Cubic MgPtAgGa from first principles

The starting structure is that of MgPtZn2 (Fm-3m), with Zn replaced by equal parts of Ag and Ga in one ordered arrangement.

Method
We optimised the atoms and lattice with plane-wave PBEsol in Quantum ESPRESSO, keeping the symmetry. For comparison we relaxed it with the machine-learned potential PET-OMAD-S, TPSS (VASP) and PBE (VASP).

Computing times, on virtual CPUs of a shared server
Method | k-points | One run
PBEsol (Quantum ESPRESSO) | 10×10×10 | 2.4 min on 1 CPU
PBE (VASP) | 10×10×10 | not given
TPSS (VASP) | 10×10×10 | not given
PET-OMAD-S | n/a | under 1 s on 1 CPU
One run is the wall time to compute the 4-atom cell from scratch, at fixed geometry with those k-points, plus any analysis of its bands, orbitals and charges, which differs between methods.

A machine-learned potential finds that this structure, once disturbed, distorts and gains at least 48 meV per atom. The density of states is a broadened average over interpolated bands, and can be 20% or more from the value at the Fermi level itself. The Fermi velocity is from interpolated bands, which at times puts it 10 to 20% too low. The k-mesh alone can make changes of about 3% in the density of states, so its trend here is hardly resolved.

Structure
The crystal is cubic (F-43m). Its primitive cell in POSCAR format:
MgPtAgGa
1.0
0 3.1663 3.1663
3.1663 0 3.1663
3.1663 3.1663 0
Mg Ga Ag Pt
1 1 1 1
Direct
0.5 0.5 0.5
0.75 0.75 0.75
0.25 0.25 0.25
0 0 0

Properties
Method | Formation energy (eV/atom) | Volume per atom (Å³) | Density of states at E_F (states/eV per atom) | Mean Fermi velocity (10⁵ m/s)
PBEsol | −0.350 | 15.87 | 0.31 | 10.4
PET-OMAD-S | −0.357 | 15.84 | n/a | n/a
TPSS | n/a | 16.25 | 0.32 | 10.3
PBE | −0.342 | 16.60 | 0.33 | 10.0

It has no band gap in PBEsol.

Stability
At 0 K, PET-OMAD-S finds it unstable against strain.